Relaxed structures: FeRhNi4

Biaxial strain was applied to FeRhNi4 in the (001) plane. Positive strain is tensile. Indices refer to the conventional cell of the ordered crystal (Amm2). On the hexagonal axes of the simpler crystal in which Fe and Ni aren't told apart, (001) is of the type {11-20}. The atoms and the rest of the lattice relaxed, so that the only stress is the imposed one.

FeRhNi4 (Amm2), -1% biaxial strain in the (001) plane, spin-polarized, relaxed in PBEsol (VASP):
{"group": "Amm2", "cell": {"a": 4.032, "b": 7.471, "c": 4.396}, "sites": [["Fe", "2a", 0, 0, 0.9988], ["Ni", "4d", 0, 0.1717, 0.4841], ["Ni", "4e", 0.5, 0.1677, 0.159], ["Rh", "2b", 0.5, 0, 0.6539]]}

FeRhNi4 (Amm2), +1% biaxial strain in the (001) plane, spin-polarized, relaxed in PBEsol (VASP):
{"group": "Amm2", "cell": {"a": 4.113, "b": 7.622, "c": 4.321}, "sites": [["Fe", "2a", 0, 0, 0.9991], ["Ni", "4d", 0, 0.1708, 0.5112], ["Ni", "4e", 0.5, 0.169, 0.8446], ["Rh", "2b", 0.5, 0, 0.3506]]}

FeRhNi4 (Amm2), +2% biaxial strain in the (001) plane, spin-polarized, relaxed in PBEsol (VASP):
{"group": "Amm2", "cell": {"a": 4.154, "b": 7.697, "c": 4.286}, "sites": [["Fe", "2a", 0, 0, 0.998], ["Ni", "4d", 0, 0.1702, 0.509], ["Ni", "4e", 0.5, 0.1698, 0.8462], ["Rh", "2b", 0.5, 0, 0.3526]]}

FeRhNi4 (Amm2), +2% biaxial strain in the (001) plane, other dimensions held, spin-polarized, relaxed in PBEsol (VASP):
{"group": "Amm2", "cell": {"a": 4.154, "b": 7.697, "c": 4.357}, "sites": [["Fe", "2a", 0, 0, 0.9997], ["Ni", "4d", 0, 0.1704, 0.5109], ["Ni", "4e", 0.5, 0.1693, 0.8444], ["Rh", "2b", 0.5, 0, 0.3508]]}
